Relaxed structures: Zn2SSe

In Zn2SSe, one S atom in 8 was replaced by As or Sb. All runs used one cell of 32 atoms, in which the atoms and the lattice relaxed.

As substituting for S in Zn2SSe (P-4m2), 1 in 8, relaxed in PBE (Quantum ESPRESSO):
{"group": "I-42m", "cell": {"a": 11.206, "c": 11.191}, "sites": [["As", "2b", 0, 0, 0.5], ["S", "2a", 0, 0, 0], ["S", "4c", 0, 0.5, 0], ["S", "8i", 0.2472, 0.2472, 0], ["Se", "16j", 0.0005, 0.2511, 0.2495], ["Zn", "8i", 0.1236, 0.1236, 0.8802], ["Zn", "8i", 0.128, 0.128, 0.3822], ["Zn", "16j", 0.1246, 0.3746, 0.6178]]}

Sb substituting for S in Zn2SSe (P-4m2), 1 in 8, spin-polarized, relaxed in PBE (Quantum ESPRESSO):
{"group": "I-42m", "cell": {"a": 11.309, "c": 11.151}, "sites": [["S", "2a", 0, 0, 0], ["S", "4c", 0, 0.5, 0], ["S", "8i", 0.2418, 0.2418, 0.0016], ["Sb", "2b", 0, 0, 0.5], ["Se", "16j", 0.0004, 0.2519, 0.2504], ["Zn", "8i", 0.1212, 0.1212, 0.8786], ["Zn", "8i", 0.1391, 0.1391, 0.3801], ["Zn", "16j", 0.1237, 0.3754, 0.1178]]}
